Relaxed structures from a DFT study of Pb on Zr's site in HfZrO4 (Cmmm)

They can include metastable forms and reference structures, such as a clean host or a free molecule. Learned potentials proposed many of the starting structures, and made any amorphous part.

A periodic cell (Hf12O48PbZr11), relaxed in r2SCAN:
72
Lattice="6.855 -6.8707 0 -6.855 -6.8707 0 0 0 -9.7154" pbc="T T T"
O -0.002 -12.42 -8.1
Zr 0.002 -10.306 -8.099
O -3.427 -9.016 -8.099
O 3.428 -8.982 -8.1
O 0.004 -8.193 -8.1
Pb -3.426 -6.872 -8.1
Zr 3.429 -6.874 -8.099
O 0.002 -5.55 -8.101
O 3.43 -4.763 -8.1
O -3.424 -4.73 -8.099
Zr 0 -3.434 -8.099
O 0.002 -1.324 -8.099
O -1.345 -10.314 -6.48
O 1.348 -10.302 -6.48
Hf 3.429 -10.295 -6.472
Hf 0.016 -6.87 -6.479
O 2.092 -6.871 -6.479
O 4.767 -6.873 -6.479
Hf 6.842 -6.87 -6.48
Hf 3.428 -3.454 -6.471
O -1.344 -3.429 -6.48
O 1.347 -3.445 -6.48
O -4.807 -6.87 -6.434
O -2.044 -6.873 -6.432
O -0.012 -12.419 -4.857
Zr 0.002 -10.307 -4.862
O -3.428 -8.987 -4.866
O 3.429 -8.983 -4.854
O 0.016 -8.196 -4.858
Zr 3.429 -6.873 -4.859
O 0.014 -5.547 -4.857
O -3.426 -4.758 -4.865
O 3.43 -4.763 -4.853
Zr 0.001 -3.436 -4.861
O -0.011 -1.325 -4.858
Zr -3.426 -6.874 -4.85
Hf -3.426 -10.301 -3.243
O -1.346 -10.295 -3.242
O 1.349 -10.319 -3.242
O -4.771 -6.872 -3.24
O -2.08 -6.873 -3.241
Hf 0.011 -6.871 -3.242
O 2.085 -6.872 -3.242
O 4.774 -6.873 -3.242
Hf 6.848 -6.873 -3.243
Hf -3.425 -3.446 -3.243
O -1.346 -3.446 -3.242
O 1.349 -3.426 -3.242
O -0.012 -12.419 -1.627
Zr 0.002 -10.306 -1.623
O -3.425 -8.988 -1.619
O 3.427 -8.983 -1.63
O 0.016 -8.195 -1.627
Zr -3.425 -6.872 -1.634
Zr 3.429 -6.873 -1.627
O 0.014 -5.548 -1.627
O -3.424 -4.757 -1.618
O 3.429 -4.762 -1.631
Zr 0.001 -3.436 -1.623
O -0.011 -1.324 -1.627
O -4.808 -6.871 -0.051
O -1.344 -10.314 -0.005
O 1.347 -10.301 -0.004
Hf 3.429 -10.295 -0.01
O -2.044 -6.874 -0.05
Hf 0.015 -6.869 -0.002
O 2.092 -6.871 -0.005
O 4.766 -6.873 -0.005
Hf 6.843 -6.87 -0.003
Hf 3.429 -3.451 -0.011
O -1.344 -3.428 -0.004
O 1.347 -3.445 -0.004

A periodic cell (Hf12O48PbZr11, charge +2), relaxed in r2SCAN:
72
Lattice="6.855 -6.8707 0 -6.855 -6.8707 0 0 0 -9.7154" pbc="T T T"
O -1.405 -10.258 -9.687
O 1.323 -10.244 -9.713
O -4.704 -7.349 -9.65
Hf 0.087 -6.875 -9.704
Hf 6.775 -6.942 -9.701
O 2.133 -6.822 -9.702
O -1.381 -3.411 -9.71
O -4.068 -8.465 -8.817
O 0.063 -12.438 -8.131
Zr -0.009 -10.312 -8.095
O 3.423 -8.91 -8.077
O 0.029 -8.189 -8.09
Zr 3.468 -6.819 -8.075
O -0.037 -5.567 -8.063
O -3.481 -4.635 -8.107
O 3.426 -4.62 -8.103
Zr -0.017 -3.453 -8.104
O -0.051 -1.341 -8.073
Pb -3.153 -6.648 -7.981
O -1.403 -10.264 -6.493
O 1.327 -10.277 -6.472
Hf -6.805 -6.871 -6.48
O -4.724 -6.881 -6.503
O 2.16 -6.824 -6.46
O 4.811 -6.809 -6.47
O -1.367 -3.439 -6.471
O 1.362 -3.417 -6.496
Hf 3.405 -10.235 -6.448
Hf 0.106 -6.894 -6.449
O -1.971 -6.963 -6.32
Hf 3.401 -3.61 -6.309
O 0.048 -12.42 -4.858
O -3.463 -9.014 -4.876
O 0.061 -5.547 -4.856
O -3.463 -4.774 -4.891
Zr -0.018 -3.439 -4.859
Zr -0.011 -10.305 -4.848
O 3.429 -8.997 -4.807
O 0.071 -8.204 -4.835
Zr -3.49 -6.887 -4.829
Zr 3.504 -6.943 -4.83
O 3.426 -4.805 -4.802
O 0.036 -1.309 -4.845
O -2.058 -6.874 -3.265
O -1.382 -3.494 -3.26
Hf -3.454 -10.265 -3.219
O -1.362 -10.331 -3.235
O 1.325 -10.33 -3.222
Hf -6.823 -6.862 -3.217
O -4.728 -6.873 -3.181
Hf 0.057 -6.866 -3.243
O 2.123 -6.868 -3.243
O 4.812 -6.831 -3.213
Hf -3.461 -3.517 -3.227
O 1.329 -3.429 -3.232
O -3.391 -8.974 -1.671
O 3.428 -8.976 -1.665
Zr -3.28 -6.873 -1.665
Zr -0.027 -10.306 -1.607
O 0.014 -8.191 -1.611
Zr 3.429 -6.887 -1.641
O -0.005 -5.569 -1.624
O 3.41 -4.751 -1.638
Zr -0.05 -3.461 -1.632
O -0.035 -1.339 -1.632
O 0.106 -12.445 -1.54
O -3.478 -4.782 -1.546
Hf 3.37 -3.479 -0.102
Hf 3.399 -10.196 -0.014
O 4.776 -6.857 -0.003
O -2.012 -6.816 -0.011
O 1.296 -3.546 -0.034

A periodic cell (Hf12O48PbZr11, charge -2), relaxed in r2SCAN:
72
Lattice="6.855 -6.8707 0 -6.855 -6.8707 0 0 0 -9.7154" pbc="T T T"
O 0.013 -12.421 -8.1
Zr 0 -10.306 -8.1
O -3.427 -9.196 -8.1
O 3.425 -8.923 -8.099
O -0.012 -8.193 -8.1
Pb -3.425 -6.873 -8.1
Zr 3.429 -6.873 -8.1
O -0.016 -5.55 -8.101
O 3.431 -4.822 -8.1
O -3.417 -4.549 -8.1
Zr -0.001 -3.434 -8.1
O 0.017 -1.323 -8.099
O -1.337 -10.328 -6.478
O 1.34 -10.29 -6.479
Hf 3.428 -10.268 -6.481
Hf 0.021 -6.87 -6.465
O 2.101 -6.87 -6.471
O 4.758 -6.874 -6.472
Hf 6.839 -6.87 -6.463
O 1.339 -3.459 -6.479
Hf 3.428 -3.479 -6.482
O -1.337 -3.413 -6.478
O -4.909 -6.869 -6.209
O -1.942 -6.874 -6.207
Zr 0.002 -10.306 -4.857
O -3.427 -9.016 -4.872
Zr -3.425 -6.875 -4.85
O -3.424 -4.73 -4.873
Zr 0.002 -3.437 -4.858
O -0.084 -12.403 -4.841
O 3.429 -8.967 -4.826
O 0.086 -8.211 -4.842
Zr 3.431 -6.873 -4.85
O 0.083 -5.533 -4.841
O 3.431 -4.778 -4.825
O -0.081 -1.34 -4.841
O 1.348 -10.356 -3.243
Hf -3.425 -10.291 -3.241
O -1.344 -10.259 -3.24
O -4.808 -6.871 -3.245
O -2.045 -6.873 -3.241
Hf 0.003 -6.872 -3.24
O 2.089 -6.871 -3.243
O 4.769 -6.873 -3.241
Hf -3.425 -3.455 -3.242
O -1.343 -3.483 -3.24
O 1.348 -3.39 -3.243
Hf 0 -0.001 -3.24
O 3.427 -8.966 -1.659
O 3.429 -4.779 -1.658
O -0.082 -12.403 -1.642
Zr 0.004 -10.306 -1.625
O -3.43 -9.015 -1.611
O 0.09 -8.211 -1.643
Zr -3.43 -6.872 -1.635
Zr 3.427 -6.873 -1.634
O 0.086 -5.532 -1.643
O -3.426 -4.729 -1.61
Zr 0.004 -3.436 -1.625
O -0.08 -1.341 -1.642
O -4.911 -6.871 -0.276
O -1.94 -6.876 -0.283
O -1.337 -10.327 -0.007
O 1.341 -10.289 -0.004
Hf 3.428 -10.265 -0.002
Hf 0.02 -6.869 -0.017
O 2.1 -6.871 -0.012
O 4.758 -6.875 -0.013
Hf 6.838 -6.87 -0.02
O 1.34 -3.459 -0.004
Hf 3.429 -3.478 -0.003
O -1.338 -3.412 -0.007

A periodic cell (Hf12O48PbZr11, charge -1, atomic moments summing to 0.9 μB), relaxed in r2SCAN:
72
Lattice="6.855 -6.8707 0 -6.855 -6.8707 0 0 0 -9.7154" pbc="T T T"
O 0.008 -12.421 -8.1
Zr 0.002 -10.307 -8.1
O -3.427 -9.117 -8.099
O 3.429 -8.953 -8.1
O -0.005 -8.193 -8.1
Pb -3.426 -6.872 -8.1
Zr 3.429 -6.873 -8.1
O -0.006 -5.551 -8.1
O 3.43 -4.792 -8.1
O -3.425 -4.627 -8.1
Zr 0.001 -3.436 -8.1
O 0.009 -1.322 -8.099
O -1.34 -10.323 -6.478
O 1.343 -10.292 -6.478
Hf 3.429 -10.278 -6.473
Hf 0.017 -6.871 -6.471
O 2.096 -6.871 -6.476
O 4.762 -6.872 -6.476
Hf 6.842 -6.871 -6.471
O 1.343 -3.453 -6.478
Hf 3.429 -3.467 -6.473
O -1.34 -3.42 -6.478
O -4.861 -6.871 -6.309
O -1.991 -6.873 -6.309
Zr 0.002 -10.307 -4.857
O -3.426 -9.002 -4.868
Zr 3.429 -6.873 -4.854
O -3.426 -4.742 -4.868
Zr 0.001 -3.437 -4.858
O -0.05 -12.411 -4.848
O 3.429 -8.973 -4.838
O 0.052 -8.204 -4.849
Zr -3.425 -6.873 -4.844
O 0.052 -5.54 -4.849
O 3.43 -4.772 -4.838
O -0.049 -1.333 -4.849
Hf -3.426 -10.294 -3.241
O -1.346 -10.278 -3.242
O 1.349 -10.337 -3.242
O -4.795 -6.872 -3.242
O -2.057 -6.872 -3.241
Hf 0.008 -6.872 -3.241
O 2.087 -6.872 -3.242
O 4.771 -6.873 -3.241
Hf 6.85 -6.872 -3.241
Hf -3.426 -3.451 -3.242
O -1.346 -3.465 -3.242
O 1.349 -3.408 -3.242
O -0.049 -12.411 -1.635
Zr 0.002 -10.307 -1.626
O -3.426 -9.002 -1.616
O 3.428 -8.973 -1.646
O 0.053 -8.204 -1.635
Zr -3.426 -6.872 -1.64
Zr 3.428 -6.873 -1.629
O 0.052 -5.54 -1.636
O 3.428 -4.772 -1.646
O -3.425 -4.742 -1.616
Zr 0.002 -3.436 -1.626
O -0.048 -1.333 -1.635
O -4.861 -6.872 -0.175
O -1.991 -6.873 -0.175
O -1.34 -10.323 -0.006
O 1.344 -10.292 -0.006
Hf 3.429 -10.278 -0.011
Hf 0.017 -6.871 -0.012
O 2.096 -6.872 -0.008
O 4.762 -6.873 -0.009
Hf 6.841 -6.871 -0.013
O 1.344 -3.453 -0.006
Hf 3.429 -3.467 -0.011
O -1.34 -3.42 -0.006

A periodic cell (Hf12O48PbZr11, charge +1, atomic moments summing to 0.9 μB), relaxed in r2SCAN:
72
Lattice="6.855 -6.8707 0 -6.855 -6.8707 0 0 0 -9.7154" pbc="T T T"
O -1.411 -10.253 -9.694
O 1.313 -10.239 -9.705
Hf 3.392 -10.207 -9.71
O -4.742 -7.393 -9.703
O 2.149 -6.809 -9.692
Hf -0.069 -0.071 -9.697
O -4.149 -8.51 -8.889
O 0.055 -12.436 -8.127
Zr -0.02 -10.314 -8.096
O 3.426 -8.887 -8.073
O 0.014 -8.185 -8.085
Zr 3.488 -6.809 -8.073
O -0.054 -5.574 -8.063
O -3.497 -4.601 -8.105
O 3.429 -4.601 -8.104
Zr -0.024 -3.456 -8.109
O -0.063 -1.345 -8.072
Pb -3.044 -6.692 -7.971
O -1.408 -10.251 -6.492
O 1.316 -10.276 -6.476
Hf 3.399 -10.252 -6.462
Hf -6.79 -6.875 -6.469
O 2.174 -6.808 -6.463
O 4.811 -6.797 -6.466
O -1.369 -3.451 -6.473
O 1.355 -3.413 -6.501
O -4.77 -6.895 -6.408
Hf 0.119 -6.892 -6.439
Hf 3.396 -3.599 -6.309
O -1.894 -6.914 -6.136
O 0.011 -12.414 -4.851
O -3.462 -9.018 -4.877
O -3.476 -4.755 -4.881
Zr -0.025 -3.441 -4.86
Zr -0.012 -10.306 -4.847
O 3.43 -8.99 -4.809
O 0.126 -8.215 -4.826
Zr -3.486 -6.876 -4.837
Zr 3.51 -6.944 -4.829
O 0.115 -5.537 -4.84
O 3.426 -4.801 -4.81
O -0.017 -1.319 -4.833
O -1.387 -3.514 -3.261
Hf -3.459 -10.264 -3.224
O -1.362 -10.319 -3.232
O 1.321 -10.347 -3.224
Hf -6.826 -6.865 -3.217
O -4.756 -6.874 -3.192
O -2.051 -6.878 -3.229
Hf 0.048 -6.87 -3.243
O 2.131 -6.864 -3.247
O 4.807 -6.818 -3.206
Hf -3.466 -3.506 -3.225
O 1.324 -3.406 -3.236
O -3.4 -8.983 -1.688
O 3.425 -8.969 -1.661
Zr -3.318 -6.868 -1.658
Zr -0.027 -10.301 -1.609
O 0.093 -8.205 -1.624
Zr 3.42 -6.886 -1.64
O 0.053 -5.564 -1.643
O 3.402 -4.748 -1.647
Zr -0.053 -3.468 -1.636
O -0.062 -1.344 -1.634
O 0.11 -12.445 -1.535
O -3.499 -4.766 -1.548
O -1.935 -6.845 -0.184
Hf 3.355 -3.47 -0.11
Hf 0.095 -6.875 -0.004
O 4.785 -6.846 -0.008
O 1.275 -3.598 -0.04
O -1.386 -3.415 0.001

A periodic cell (Hf24O96PbZr23), relaxed in r2SCAN:
144
Lattice="-13.71 0 0 -6.855 -6.8707 9.7154 -6.855 6.8707 9.7154" pbc="T T T"
O -4.766 0 0
O -2.089 0 0
Pb -10.282 -0.001 1.621
Zr -3.427 0 1.619
O -15.799 0 3.24
Hf -13.723 -0.001 3.241
Hf -6.842 -0.001 3.24
O -4.766 0 3.24
O -11.661 0.001 3.302
O -8.904 0 3.303
Zr -13.712 -3.434 4.858
Zr -6.853 -3.434 4.858
O -10.284 -2.116 4.865
O -3.428 -2.112 4.855
O -13.72 -1.324 4.864
O -6.844 -1.324 4.864
Zr -17.137 0 4.861
Zr -10.283 -0.001 4.894
O -13.72 1.324 4.864
O -6.845 1.324 4.863
O -10.283 2.116 4.865
O -3.427 2.112 4.855
Zr -13.712 3.434 4.859
Zr -6.854 3.434 4.858
Hf -17.138 -3.437 6.468
O -15.057 -3.438 6.478
O -12.363 -3.432 6.477
Hf -10.283 -3.434 6.488
O -8.202 -3.431 6.477
O -5.508 -3.439 6.478
O -15.793 0 6.479
Hf -13.714 0 6.479
O -11.632 0 6.495
O -8.933 0 6.495
Hf -6.85 0 6.479
O -4.772 0 6.478
Hf -17.138 3.437 6.469
O -15.057 3.439 6.478
O -12.363 3.432 6.477
Hf -10.283 3.433 6.487
O -8.202 3.432 6.477
O -5.509 3.439 6.478
O -13.7 -5.546 8.091
O -6.866 -5.547 8.091
O -17.137 -4.756 8.09
O -10.283 -4.759 8.1
Zr -13.709 -3.437 8.097
Zr -6.857 -3.437 8.097
O -17.138 -2.11 8.084
O -10.283 -2.111 8.103
O -13.712 -1.323 8.098
O -6.853 -1.323 8.098
Zr -17.137 0 8.094
Zr -10.283 0 8.11
O -13.712 1.323 8.098
O -6.853 1.323 8.098
O -17.138 2.109 8.084
O -10.282 2.111 8.103
Zr -13.709 3.437 8.097
Zr -6.857 3.437 8.097
O -17.138 4.755 8.09
O -10.283 4.758 8.1
O -13.7 5.546 8.09
O -6.865 5.547 8.091
O -19.219 -3.43 9.712
Hf -17.137 -3.423 9.698
O -15.056 -3.429 9.712
O -12.364 -3.436 9.719
Hf -10.283 -3.437 9.719
O -8.201 -3.435 9.718
Hf -20.563 0.001 9.717
O -18.481 0 9.715
O -15.794 0 9.715
Hf -13.712 0.001 9.716
O -11.632 0 9.721
O -8.934 0 9.721
O -19.218 3.429 9.712
Hf -17.137 3.423 9.698
O -15.057 3.429 9.712
O -12.364 3.435 9.718
Hf -10.283 3.437 9.719
O -8.201 3.436 9.718
Hf -13.697 6.87 9.714
Hf -6.868 6.87 9.714
O -20.564 -5.55 11.335
O -13.712 -5.549 11.335
O -10.282 -4.76 11.335
O -17.137 -4.719 11.334
Zr -20.561 -3.437 11.335
Zr -13.715 -3.436 11.335
O -17.138 -2.115 11.335
O -10.283 -2.112 11.335
O -20.561 -1.323 11.335
O -13.713 -1.323 11.335
Zr -17.137 -0.001 11.335
Zr -10.283 0 11.335
O -20.561 1.324 11.335
O -13.714 1.324 11.335
O -17.137 2.114 11.335
O -10.282 2.112 11.335
Zr -20.56 3.438 11.335
Zr -13.715 3.438 11.335
O -17.138 4.718 11.335
O -10.283 4.759 11.335
O -13.711 5.55 11.335
O -20.563 5.55 11.335
O -22.643 0 12.949
O -11.632 0 12.949
O -21.91 -3.435 12.952
O -19.219 -3.43 12.958
Hf -17.138 -3.424 12.972
O -15.056 -3.429 12.958
O -12.365 -3.436 12.952
Hf -10.283 -3.437 12.952
Hf -20.563 0.001 12.954
O -18.481 0 12.955
O -15.794 0 12.955
Hf -13.712 0.001 12.953
O -21.911 3.436 12.952
O -19.218 3.429 12.959
Hf -17.137 3.423 12.97
O -15.057 3.429 12.958
O -12.364 3.435 12.952
Hf -10.283 3.437 12.952
O -17.137 -2.11 14.586
O -10.283 -2.111 14.567
O -20.562 -1.323 14.572
O -13.712 -1.323 14.572
Zr -17.137 -0.001 14.576
Zr -10.283 0 14.559
O -20.563 1.323 14.572
O -13.712 1.323 14.572
O -17.137 2.11 14.586
O -10.283 2.111 14.567
O -22.643 0 16.175
Hf -20.56 0 16.192
O -18.482 0 16.192
O -15.793 0 16.192
Hf -13.715 0 16.192
O -11.632 0 16.175
Zr -23.992 -0.001 17.775
Zr -17.138 0 17.811
O -25.37 0.001 19.367
O -22.615 -0.001 19.368

A periodic cell (Hf24O96PbZr23, charge -2), relaxed in r2SCAN:
144
Lattice="-13.71 0 0 -6.855 -6.8707 9.7154 -6.855 6.8707 9.7154" pbc="T T T"
O -4.755 0 0
Pb -10.281 0 1.62
Zr -3.427 0 1.619
O -15.81 -0.001 3.24
O -4.755 0 3.24
Hf -13.72 0 3.255
Hf -6.845 0 3.255
O -11.761 0.001 3.542
O -8.804 -0.002 3.543
Zr -13.722 -3.429 4.861
Zr -6.843 -3.429 4.861
O -10.283 -2.141 4.863
O -3.428 -2.114 4.854
O -13.794 -1.337 4.887
O -6.77 -1.337 4.887
Zr -17.137 0 4.862
Zr -10.283 -0.001 4.885
O -13.796 1.336 4.887
O -6.771 1.336 4.887
O -10.282 2.141 4.863
O -3.427 2.113 4.854
Zr -13.722 3.429 4.861
Zr -6.843 3.429 4.861
O -15.056 -3.462 6.487
O -5.509 -3.463 6.486
Hf -17.137 -3.443 6.483
O -12.364 -3.409 6.468
Hf -10.283 -3.428 6.471
O -8.201 -3.408 6.468
O -15.796 -0.001 6.484
Hf -13.712 0 6.483
Hf -6.853 0 6.483
O -4.769 0 6.483
Hf -17.138 3.443 6.484
O -12.364 3.407 6.468
Hf -10.283 3.427 6.471
O -8.201 3.409 6.468
O -15.056 3.463 6.487
O -5.509 3.462 6.486
O -11.649 0 6.551
O -8.917 -0.001 6.552
O -13.625 -5.535 8.068
O -6.94 -5.535 8.068
O -10.283 -4.757 8.1
O -17.137 -4.73 8.092
Zr -13.698 -3.442 8.094
Zr -6.867 -3.442 8.094
O -17.138 -2.092 8.059
O -10.284 -2.117 8.111
O -13.719 -1.326 8.105
O -6.845 -1.326 8.105
Zr -17.138 0 8.09
Zr -10.283 0 8.109
O -13.72 1.326 8.105
O -6.846 1.326 8.105
O -17.137 2.092 8.059
O -10.283 2.117 8.111
Zr -13.698 3.442 8.094
Zr -6.867 3.442 8.094
O -17.139 4.73 8.092
O -10.283 4.757 8.1
O -13.624 5.534 8.067
O -6.939 5.534 8.068
O -19.227 -3.418 9.7
Hf -17.138 -3.401 9.716
O -15.048 -3.417 9.699
O -12.364 -3.439 9.73
Hf -10.283 -3.44 9.716
O -8.201 -3.437 9.73
Hf -20.557 0 9.715
O -18.487 0 9.709
O -15.788 -0.001 9.709
Hf -13.718 0 9.715
O -11.636 0 9.733
O -8.929 -0.001 9.733
O -19.227 3.417 9.699
Hf -17.138 3.4 9.715
O -15.048 3.418 9.699
O -12.364 3.437 9.73
Hf -10.283 3.44 9.716
O -8.201 3.438 9.73
O -8.955 6.87 9.715
O -20.537 -5.552 11.335
O -13.74 -5.553 11.335
O -10.282 -4.759 11.335
O -17.135 -4.548 11.335
Zr -20.543 -3.44 11.335
Zr -13.733 -3.44 11.335
O -17.139 -2.051 11.335
O -10.283 -2.115 11.335
O -20.553 -1.325 11.335
O -13.722 -1.325 11.335
Zr -17.137 0 11.335
Zr -10.283 0 11.335
O -20.554 1.325 11.335
O -13.722 1.325 11.335
O -17.137 2.05 11.335
O -10.282 2.114 11.335
Zr -20.543 3.44 11.335
Zr -13.733 3.44 11.335
O -17.139 4.547 11.335
O -10.283 4.759 11.335
O -20.536 5.552 11.335
O -13.739 5.552 11.335
O -21.911 -3.438 12.94
O -12.364 -3.439 12.94
O -22.639 0 12.937
O -11.636 0 12.937
O -21.911 3.438 12.94
O -12.364 3.437 12.94
O -19.227 -3.419 12.971
Hf -17.138 -3.401 12.954
O -15.048 -3.416 12.971
Hf -10.283 -3.441 12.954
Hf -20.557 0 12.955
O -18.487 0 12.961
O -15.788 -0.001 12.961
Hf -13.718 0 12.955
O -19.227 3.416 12.971
Hf -17.138 3.4 12.954
O -15.048 3.418 12.971
Hf -10.283 3.44 12.954
O -17.138 -2.092 14.611
O -10.283 -2.117 14.559
O -20.555 -1.326 14.565
O -13.719 -1.326 14.565
Zr -17.137 0 14.58
Zr -10.282 0 14.561
O -20.556 1.326 14.565
O -13.72 1.326 14.565
O -17.137 2.092 14.611
O -10.282 2.117 14.559
O -22.627 0 16.119
O -11.648 0.001 16.118
Hf -20.563 0 16.188
O -18.479 0 16.186
O -15.796 -0.001 16.187
Hf -13.712 0 16.188
Zr -23.993 0 17.785
Zr -17.138 0 17.808
O -25.471 0.001 19.128
O -22.513 -0.002 19.126
Hf -20.555 0 19.416
Hf -13.72 0 19.416

A periodic cell (Hf24O96PbZr23, charge -1, atomic moments summing to 0.9 μB), relaxed in r2SCAN:
144
Lattice="-13.71 0 0 -6.855 -6.8707 9.7154 -6.855 6.8707 9.7154" pbc="T T T"
O -4.758 0 -0.001
O -2.098 0 -0.001
Pb -10.282 0 1.62
Zr -3.427 0 1.619
O -15.807 0 3.24
Hf -13.722 0 3.249
Hf -6.843 0 3.249
O -4.758 0 3.24
O -11.714 0.001 3.424
O -8.851 0 3.424
Zr -13.717 -3.432 4.86
Zr -6.848 -3.432 4.86
O -10.283 -2.13 4.864
O -3.428 -2.113 4.854
O -13.759 -1.33 4.878
O -6.806 -1.33 4.878
Zr -17.137 0 4.86
Zr -10.282 0 4.887
O -13.759 1.33 4.878
O -6.806 1.33 4.878
O -10.282 2.13 4.864
O -3.427 2.113 4.854
Zr -13.717 3.432 4.86
Zr -6.848 3.432 4.859
Hf -17.138 -3.439 6.474
O -15.057 -3.447 6.482
O -12.363 -3.424 6.472
Hf -10.282 -3.432 6.48
O -8.202 -3.423 6.472
O -5.508 -3.448 6.482
O -15.795 0 6.48
Hf -13.714 0 6.484
O -11.64 0 6.525
O -8.925 0 6.525
Hf -6.851 0 6.484
O -4.771 0 6.48
Hf -17.138 3.439 6.474
O -15.057 3.448 6.482
O -12.363 3.424 6.472
Hf -10.282 3.432 6.48
O -8.202 3.424 6.472
O -5.508 3.447 6.482
O -13.661 -5.541 8.076
O -6.905 -5.541 8.076
O -10.283 -4.758 8.101
O -17.137 -4.741 8.09
Zr -13.703 -3.439 8.095
Zr -6.862 -3.439 8.095
O -17.138 -2.098 8.07
O -10.283 -2.114 8.106
O -13.714 -1.325 8.103
O -6.851 -1.325 8.103
Zr -17.138 0 8.092
Zr -10.283 0 8.113
O -13.714 1.325 8.103
O -6.851 1.325 8.103
O -17.137 2.098 8.07
O -10.283 2.114 8.105
Zr -13.703 3.439 8.095
Zr -6.862 3.439 8.095
O -17.138 4.741 8.09
O -10.283 4.758 8.101
O -13.66 5.541 8.076
O -6.904 5.541 8.076
O -19.225 -3.422 9.706
Hf -17.138 -3.408 9.706
O -15.05 -3.422 9.706
O -12.363 -3.437 9.722
Hf -10.283 -3.438 9.717
O -8.202 -3.437 9.722
Hf -20.561 0 9.716
O -18.484 0 9.711
O -15.791 0 9.711
Hf -13.714 0 9.716
O -11.634 0 9.728
O -8.931 0 9.727
O -19.225 3.422 9.706
Hf -17.138 3.408 9.706
O -15.05 3.422 9.706
O -12.363 3.437 9.722
Hf -10.283 3.438 9.717
O -8.202 3.437 9.722
O -20.551 -5.549 11.335
O -13.724 -5.549 11.335
O -10.282 -4.758 11.335
O -17.137 -4.63 11.335
Zr -20.555 -3.438 11.335
Zr -13.72 -3.438 11.335
O -17.138 -2.079 11.335
O -10.283 -2.113 11.335
O -20.559 -1.323 11.335
O -13.715 -1.323 11.335
Zr -17.137 0 11.335
Zr -10.282 0 11.335
O -20.56 1.323 11.335
O -13.716 1.323 11.335
O -17.137 2.079 11.335
O -10.282 2.113 11.335
Zr -20.555 3.438 11.335
Zr -13.72 3.439 11.335
O -17.138 4.63 11.335
O -10.283 4.758 11.335
O -20.551 5.549 11.335
O -13.724 5.549 11.335
O -21.912 -3.437 12.947
O -12.363 -3.437 12.947
O -22.641 0 12.942
O -11.633 0 12.942
O -21.912 3.437 12.947
O -12.363 3.437 12.947
O -19.225 -3.422 12.964
Hf -17.137 -3.408 12.964
O -15.05 -3.421 12.963
Hf -10.283 -3.438 12.952
Hf -20.561 0 12.953
O -18.484 0 12.958
O -15.791 0 12.958
Hf -13.714 0 12.953
O -19.225 3.421 12.964
Hf -17.137 3.408 12.964
O -15.05 3.422 12.963
Hf -10.283 3.438 12.952
O -17.137 -2.098 14.6
O -10.283 -2.114 14.564
O -20.56 -1.325 14.567
O -13.714 -1.325 14.567
Zr -17.137 0 14.577
Zr -10.283 0 14.557
O -20.561 1.325 14.567
O -13.715 1.325 14.567
O -17.137 2.099 14.6
O -10.282 2.114 14.564
O -22.635 0 16.145
O -11.64 0 16.145
Hf -20.561 0 16.186
O -18.48 0 16.189
O -15.795 0 16.19
Hf -13.714 0 16.186
Zr -23.993 0 17.783
Zr -17.138 0 17.81
O -25.424 0 19.246
O -22.561 -0.001 19.247
Hf -20.553 0 19.421
Hf -13.722 0 19.421

A periodic cell (Hf12O48PbZr11), relaxed in HSE06:
72
Lattice="6.855 -6.8707 0 -6.855 -6.8707 0 0 0 -9.7154" pbc="T T T"
O -0.001 -12.414 -8.1
Zr 0 -10.306 -8.102
O -3.427 -9.008 -8.101
O 3.428 -8.978 -8.099
O 0.004 -8.201 -8.099
Pb -3.426 -6.873 -8.099
Zr 3.429 -6.873 -8.102
O 0.002 -5.543 -8.1
O 3.43 -4.767 -8.1
O -3.425 -4.737 -8.101
Zr 0.002 -3.434 -8.1
O 0.001 -1.329 -8.1
O -1.331 -10.313 -6.479
O 1.334 -10.303 -6.479
Hf 3.428 -10.295 -6.469
Hf 0.014 -6.871 -6.48
O 2.103 -6.871 -6.48
O 4.755 -6.873 -6.481
Hf 6.845 -6.871 -6.479
Hf 3.429 -3.451 -6.471
O -1.332 -3.43 -6.479
O 1.335 -3.443 -6.479
O -4.791 -6.871 -6.435
O -2.06 -6.872 -6.434
O -0.011 -12.412 -4.858
Zr 0.001 -10.307 -4.858
O -3.428 -8.981 -4.863
O 3.429 -8.976 -4.854
O 0.015 -8.202 -4.858
Zr 3.429 -6.872 -4.859
O 0.014 -5.541 -4.858
O -3.426 -4.765 -4.863
O 3.43 -4.768 -4.854
Zr 0.002 -3.436 -4.86
O -0.01 -1.331 -4.858
Zr -3.426 -6.874 -4.84
Hf -3.426 -10.302 -3.239
O -1.334 -10.297 -3.242
O 1.337 -10.317 -3.241
O -4.766 -6.872 -3.242
O -2.086 -6.873 -3.243
Hf 0.013 -6.873 -3.24
O 2.099 -6.872 -3.242
O 4.76 -6.873 -3.241
Hf 6.846 -6.872 -3.241
Hf -3.426 -3.443 -3.241
O -1.334 -3.445 -3.242
O 1.337 -3.428 -3.242
O -0.011 -12.411 -1.626
Zr 0.001 -10.306 -1.623
O -3.426 -8.979 -1.62
O 3.428 -8.974 -1.631
O 0.014 -8.203 -1.626
Zr -3.426 -6.873 -1.646
Zr 3.429 -6.872 -1.622
O 0.012 -5.541 -1.626
O -3.424 -4.766 -1.621
O 3.428 -4.77 -1.631
Zr 0.002 -3.436 -1.623
O -0.01 -1.332 -1.626
O -1.332 -10.313 -0.005
O 1.335 -10.303 -0.005
Hf 3.429 -10.293 -0.015
O -4.791 -6.871 -0.049
O -2.062 -6.873 -0.049
Hf 0.014 -6.871 -0.003
O 2.101 -6.872 -0.004
O 4.757 -6.873 -0.004
Hf 6.845 -6.87 -0.006
Hf 3.429 -3.451 -0.015
O -1.332 -3.43 -0.005
O 1.335 -3.443 -0.005
